Crystal record: Ta2Pt2Se5Te3 (P3m1)

The starting structure is that of PtSe2 (P-3m1), with 3/8 of the Se replaced by Te and 1/2 of the Pt replaced by Ta in one ordered arrangement.

How was it computed?
We optimised the atoms and lattice with plane-wave rVV10 in our DFT code, keeping the symmetry. We then ran the hybrid HSE06 (VASP) on the result. For comparison we relaxed it with r2SCAN+rVV10 (our DFT code).

Computing times, on virtual CPUs of a shared AMD EPYC server
Method | k-points | One run
rVV10 (our DFT code) | 10×10×1 | 52 s on 1 CPU
r2SCAN+rVV10 (our DFT code) | 10×10×1 | 65 s on 1 CPU
OFR2 (VASP) | 10×10×1 | not given
HSE06 (VASP) | 10×10×1 | not given
One run is the wall time to compute the 12-atom cell from scratch, at fixed geometry with those k-points, plus any analysis of its bands, orbitals and charges, which differs between methods. HSE06 (VASP) takes its exact exchange from every second k-point along each axis.

HSE06 tends to make a metal's bands too wide and its moments too large, so a GGA is often nearer to measurement. The density of states is a broadened average over interpolated bands, and can be 20% or more from the value at the Fermi level itself. The geometry comes from the rVV10 functional, which tends to make lattice constants too large, by up to about 3%.

Where are the atoms?
data_Ta2Pt2Se5Te3
_symmetry_space_group_name_H-M 'P3m1'
_symmetry_Int_Tables_number 156
_cell_length_a 3.77
_cell_length_b 3.77
_cell_length_c 24.213
_cell_angle_alpha 90
_cell_angle_beta 90
_cell_angle_gamma 120
loop_
_atom_site_label
_atom_site_fract_x
_atom_site_fract_y
_atom_site_fract_z
Se1 0.6667 0.3333 0.1939
Se2 0.6667 0.3333 0.4219
Se3 0.3333 0.6667 0.3052
Se4 0.3333 0.6667 0.5508
Se5 0.6667 0.3333 0.9503
Te1 0.3333 0.6667 0.0714
Te2 0.6667 0.3333 0.679
Te3 0.3333 0.6667 0.8294
Ta1 0 0 0.4864
Ta2 0 0 0.7545
Pt1 0 0 0.0078
Pt2 0 0 0.2494

What is known of its stability?
At 0 K, rVV10 finds no imaginary vibration at the zone centre.

What does the calculation predict?
Formation energy (eV/atom): rVV10 gives −0.370, r2SCAN+rVV10 gives −0.502
Volume per atom (Å³): rVV10 gives 24.84, r2SCAN+rVV10 gives 24.15
Bulk modulus (GPa): rVV10 gives 41, r2SCAN+rVV10 gives 38
Density of states within 0.4 eV of E_F (states/eV per atom): rVV10 gives 0.47, HSE06 gives 0.34, r2SCAN+rVV10 gives 0.40

It has no band gap in rVV10. It has none in HSE06 either.